Relaxed structures: CuSn3O4

Sheets with different numbers of (001) layers were taken from layered CuSn3O4, stacked as in the bulk. Indices refer to the conventional cell of the ordered crystal (I4mm). Each sheet stands free in vacuum, and its atoms and in-plane lattice relaxed.

CuSn3O4 (I4mm), spin-polarized, relaxed in rev-vdW-DF2 (VASP):
{"group": "I4mm", "cell": {"a": 5.406, "c": 9.542}, "sites": [["Cu", "2a", 0, 0, 0.2977], ["O", "8c", 0.2493, 0.2493, 0.7604], ["Sn", "2a", 0, 0, 0.8861], ["Sn", "4b", 0, 0.5, 0.1373]]}

A sheet of CuSn3O4 (I4mm), 1 layer, spin-polarized, relaxed in rev-vdW-DF2 (VASP):
8
Lattice="5.3853 0 0 0 5.3853 0 0 0 15.3734" pbc="T T F"
Sn 4.039 1.346 6.472
Cu 1.346 4.039 7.356
O 2.698 0.006 7.696
O 5.38 0.006 7.696
O 2.698 2.687 7.696
O 5.38 2.687 7.696
Sn 1.346 1.346 8.888
Sn 4.039 4.039 8.888

A sheet of CuSn3O4 (I4mm), 2 layers, spin-polarized, relaxed in rev-vdW-DF2 (VASP):
16
Lattice="5.3952 0 0 0 5.3952 0 0 0 20.1448" pbc="T T F"
Sn 4.046 1.349 6.448
Cu 1.349 4.046 7.341
O 2.704 0.006 7.667
O 5.389 0.006 7.667
O 2.704 2.691 7.667
O 5.389 2.691 7.667
Sn 1.349 1.349 8.85
Sn 4.046 4.046 8.85
Sn 1.349 4.046 11.296
Cu 4.046 1.349 12.133
O 0.003 2.701 12.498
O 2.694 2.701 12.498
O 0.003 5.392 12.498
O 2.694 5.392 12.498
Sn 1.349 1.349 13.684
Sn 4.046 4.046 13.684
